Relaxed structures: AgCrP2S6

In AgCrP2S6, every Cr atom was replaced by Mo or W. Each began in the structure of AgCrP2S6, and the atoms and the lattice relaxed within its symmetry.

AgMoP2S6 (P2/c), relaxed in rev-vdW-DF2 (VASP):
{"group": "P2/c", "cell": {"a": 6.594, "b": 10.996, "c": 5.651, "beta": 104.67}, "sites": [["Ag", "2e", 0, 0.0658, 0.25], ["Mo", "2e", 0, 0.4414, 0.25], ["P", "4g", 0.1747, 0.2479, 0.7915], ["S", "4g", 0.2411, 0.2746, 0.465], ["S", "4g", 0.2459, 0.4165, 0.9897], ["S", "4g", 0.2899, 0.0995, 0.9761]]}

AgWP2S6 (P2/c), unstable to distortion according to a learned potential, relaxed in rev-vdW-DF2 (VASP):
{"group": "P2/c", "cell": {"a": 6.586, "b": 11.026, "c": 5.639, "beta": 104.62}, "sites": [["Ag", "2e", 0, 0.0644, 0.25], ["P", "4g", 0.1751, 0.2478, 0.7912], ["S", "4g", 0.2394, 0.2753, 0.4626], ["S", "4g", 0.2465, 0.4172, 0.9902], ["S", "4g", 0.2912, 0.0996, 0.9742], ["W", "2e", 0, 0.4415, 0.25]]}
